Relaxed structures: InGaZnO4

Biaxial strain was applied to InGaZnO4 in the (0001) plane. Positive strain is tensile. Indices refer to the conventional cell of the ordered crystal (R3m). The atoms and the rest of the lattice relaxed, so that the only stress is the imposed one.

InGaZnO4 (R3m), relaxed in vdW-DF3-opt2 (Quantum ESPRESSO):
{"group": "R3m", "cell": {"a": 3.329, "c": 25.94}, "sites": [["Ga", "3a", 0, 0, 0.5686], ["In", "3a", 0, 0, 0.7847], ["O", "3a", 0, 0, 0.077], ["O", "3a", 0, 0, 0.4927], ["O", "3a", 0, 0, 0.6453], ["O", "3a", 0, 0, 0.9025], ["Zn", "3a", 0, 0, 0.0007]]}

InGaZnO4 (R3m), -1% biaxial strain in the (0001) plane, relaxed in PBEsol (Quantum ESPRESSO):
{"group": "R3m", "cell": {"a": 3.28, "c": 25.995}, "sites": [["Ga", "3a", 0, 0, 0.4313], ["In", "3a", 0, 0, 0.2153], ["O", "3a", 0, 0, 0.0977], ["O", "3a", 0, 0, 0.3551], ["O", "3a", 0, 0, 0.5071], ["O", "3a", 0, 0, 0.9233], ["Zn", "3a", 0, 0, 0.9989]]}

InGaZnO4 (R3m), -1% biaxial strain in the (0001) plane, relaxed in vdW-DF3-opt2 (Quantum ESPRESSO):
{"group": "R3m", "cell": {"a": 3.295, "c": 26.183}, "sites": [["Ga", "3a", 0, 0, 0.5686], ["In", "3a", 0, 0, 0.7848], ["O", "3a", 0, 0, 0.0767], ["O", "3a", 0, 0, 0.4929], ["O", "3a", 0, 0, 0.6449], ["O", "3a", 0, 0, 0.9022], ["Zn", "3a", 0, 0, 0.0013]]}

InGaZnO4 (R3m), -2% biaxial strain in the (0001) plane, relaxed in vdW-DF3-opt2 (Quantum ESPRESSO):
{"group": "R3m", "cell": {"a": 3.262, "c": 26.422}, "sites": [["Ga", "3a", 0, 0, 0.4313], ["In", "3a", 0, 0, 0.2151], ["O", "3a", 0, 0, 0.098], ["O", "3a", 0, 0, 0.3555], ["O", "3a", 0, 0, 0.5068], ["O", "3a", 0, 0, 0.9236], ["Zn", "3a", 0, 0, 0.9982]]}

InGaZnO4 (R3m), -3% biaxial strain in the (0001) plane, relaxed in r2SCAN (VASP):
{"group": "R3m", "cell": {"a": 3.22, "c": 26.528}, "sites": [["Ga", "3a", 0, 0, 0.4313], ["In", "3a", 0, 0, 0.215], ["O", "3a", 0, 0, 0.098], ["O", "3a", 0, 0, 0.356], ["O", "3a", 0, 0, 0.5063], ["O", "3a", 0, 0, 0.924], ["Zn", "3a", 0, 0, 0.9981]]}

InGaZnO4 (R3m), -3% biaxial strain in the (0001) plane, relaxed in PBEsol (Quantum ESPRESSO):
{"group": "R3m", "cell": {"a": 3.213, "c": 26.477}, "sites": [["Ga", "3a", 0, 0, 0.5688], ["In", "3a", 0, 0, 0.7849], ["O", "3a", 0, 0, 0.0761], ["O", "3a", 0, 0, 0.4934], ["O", "3a", 0, 0, 0.6441], ["O", "3a", 0, 0, 0.9018], ["Zn", "3a", 0, 0, 0.0022]]}

InGaZnO4 (R3m), -3% biaxial strain in the (0001) plane, relaxed in vdW-DF3-opt2 (Quantum ESPRESSO):
{"group": "R3m", "cell": {"a": 3.229, "c": 26.656}, "sites": [["Ga", "3a", 0, 0, 0.5687], ["In", "3a", 0, 0, 0.785], ["O", "3a", 0, 0, 0.0762], ["O", "3a", 0, 0, 0.4934], ["O", "3a", 0, 0, 0.6441], ["O", "3a", 0, 0, 0.9017], ["Zn", "3a", 0, 0, 0.0023]]}

InGaZnO4 (R3m), -3% biaxial strain in the (0001) plane, other dimensions held, relaxed in r2SCAN (VASP):
{"group": "R3m", "cell": {"a": 3.22, "c": 25.808}, "sites": [["Ga", "3a", 0, 0, 0.4312], ["In", "3a", 0, 0, 0.2153], ["O", "3a", 0, 0, 0.0977], ["O", "3a", 0, 0, 0.3552], ["O", "3a", 0, 0, 0.5065], ["O", "3a", 0, 0, 0.9239], ["Zn", "3a", 0, 0, 0.9988]]}

InGaZnO4 (R3m), -3% biaxial strain in the (0001) plane, other dimensions held, relaxed in PBEsol (Quantum ESPRESSO):
{"group": "R3m", "cell": {"a": 3.213, "c": 25.746}, "sites": [["Ga", "3a", 0, 0, 0.5688], ["In", "3a", 0, 0, 0.7847], ["O", "3a", 0, 0, 0.0762], ["O", "3a", 0, 0, 0.4932], ["O", "3a", 0, 0, 0.6449], ["O", "3a", 0, 0, 0.9022], ["Zn", "3a", 0, 0, 0.0014]]}

InGaZnO4 (R3m), -3% biaxial strain in the (0001) plane, other dimensions held, relaxed in vdW-DF3-opt2 (Quantum ESPRESSO):
{"group": "R3m", "cell": {"a": 3.229, "c": 25.94}, "sites": [["Ga", "3a", 0, 0, 0.5688], ["In", "3a", 0, 0, 0.7847], ["O", "3a", 0, 0, 0.0763], ["O", "3a", 0, 0, 0.4932], ["O", "3a", 0, 0, 0.6448], ["O", "3a", 0, 0, 0.902], ["Zn", "3a", 0, 0, 0.0016]]}
